Relaxed structures: BaO

Films of BaO with (001) faces were cut to different thicknesses. Each has the bulk's composition, and bare surfaces. The in-plane lattice was held at the bulk's, and all atoms relaxed.

BaO (Fm-3m), relaxed in PBEsol (VASP):
{"group": "Fm-3m", "cell": {"a": 5.533}, "sites": [["Ba", "4a", 0, 0, 0], ["O", "4b", 0, 0, 0.5]]}

The (001) surface of BaO (Fm-3m), 8.4 Å film, relaxed in PBEsol (VASP):
6
Lattice="3.9126 0 0 0 3.9126 0 0 0 18.5836" pbc="T T F"
Ba 1.956 1.956 6.561
O 0 0 6.654
Ba 0 0 9.292
O 1.956 1.956 9.292
O 0 0 11.929
Ba 1.956 1.956 12.022

The (001) surface of BaO (Fm-3m), 11.2 Å film, relaxed in PBEsol (VASP):
8
Lattice="3.9126 0 0 0 3.9126 0 0 0 21.3753" pbc="T T F"
Ba 1.956 1.956 6.557
O 0 0 6.723
O 1.956 1.956 9.155
Ba 0 0 9.29
Ba 1.956 1.956 12.086
O 0 0 12.22
O 1.956 1.956 14.653
Ba 0 0 14.818

The (001) surface of BaO (Fm-3m), 14.0 Å film, relaxed in PBEsol (VASP):
10
Lattice="3.9126 0 0 0 3.9126 0 0 0 24.1671" pbc="T T F"
Ba 1.956 1.956 6.577
O 0 0 6.709
O 1.956 1.956 9.232
Ba 0 0 9.306
O 0 0 12.084
Ba 1.956 1.956 12.084
Ba 0 0 14.862
O 1.956 1.956 14.935
O 0 0 17.458
Ba 1.956 1.956 17.59

The (001) surface of BaO (Fm-3m), 16.8 Å film, relaxed in PBEsol (VASP):
12
Lattice="3.9126 0 0 0 3.9126 0 0 0 26.9589" pbc="T T F"
Ba 1.956 1.956 6.584
O 0 0 6.733
O 1.956 1.956 9.208
Ba 0 0 9.314
Ba 1.956 1.956 12.098
O 0 0 12.167
O 1.956 1.956 14.792
Ba 0 0 14.861
Ba 1.956 1.956 17.645
O 0 0 17.75
O 1.956 1.956 20.226
Ba 0 0 20.375
